Relaxed structures: K2NaTlI4

In K2NaTlI4, every Na atom was replaced by Li, Rb or Ag. Each began in the structure of K2NaTlI4, and the atoms and the lattice relaxed within its symmetry.

K2NaTlI4 (P2/m), relaxed in rVV10 (VASP):
{"group": "P2/m", "cell": {"a": 8.416, "b": 4.862, "c": 8.505, "beta": 109.27}, "sites": [["I", "2m", 0.2651, 0, 0.7676], ["I", "2n", 0.2564, 0.5, 0.238], ["K", "1a", 0, 0, 0], ["K", "1f", 0, 0.5, 0.5], ["Na", "1e", 0.5, 0.5, 0], ["Tl", "1g", 0.5, 0, 0.5]]}

K2LiTlI4 (P2/m), unstable to distortion according to a learned potential, relaxed in PBEsol (our DFT code):
{"group": "P2/m", "cell": {"a": 8.226, "b": 4.751, "c": 8.322, "beta": 109.06}, "sites": [["I", "2m", 0.277, 0, 0.7768], ["I", "2n", 0.2727, 0.5, 0.2282], ["K", "1a", 0, 0, 0], ["K", "1f", 0, 0.5, 0.5], ["Li", "1e", 0.5, 0.5, 0], ["Tl", "1g", 0.5, 0, 0.5]]}

K2RbTlI4 (P2/m), relaxed in PBEsol (our DFT code):
{"group": "P2/m", "cell": {"a": 8.627, "b": 4.981, "c": 8.645, "beta": 109.41}, "sites": [["I", "2m", 0.2595, 0, 0.7562], ["I", "2n", 0.2566, 0.5, 0.2489], ["K", "1a", 0, 0, 0], ["K", "1e", 0.5, 0.5, 0], ["Rb", "1f", 0, 0.5, 0.5], ["Tl", "1g", 0.5, 0, 0.5]]}

K2AgTlI4 (P2/m), unstable to distortion according to a learned potential, relaxed in PBEsol (our DFT code):
{"group": "P2/m", "cell": {"a": 8.127, "b": 4.818, "c": 8.315, "beta": 109.72}, "sites": [["Ag", "1e", 0.5, 0.5, 0], ["I", "2m", 0.2723, 0, 0.7721], ["I", "2n", 0.2862, 0.5, 0.217], ["K", "1a", 0, 0, 0], ["K", "1f", 0, 0.5, 0.5], ["Tl", "1g", 0.5, 0, 0.5]]}

K2AgTlI4 (P2/m), unstable to distortion according to a learned potential, relaxed in rVV10 (VASP):
{"group": "P2/m", "cell": {"a": 8.237, "b": 4.816, "c": 8.46, "beta": 109.25}, "sites": [["Ag", "1e", 0.5, 0.5, 0], ["I", "2m", 0.2738, 0, 0.7762], ["I", "2n", 0.2669, 0.5, 0.228], ["K", "1a", 0, 0, 0], ["K", "1f", 0, 0.5, 0.5], ["Tl", "1g", 0.5, 0, 0.5]]}
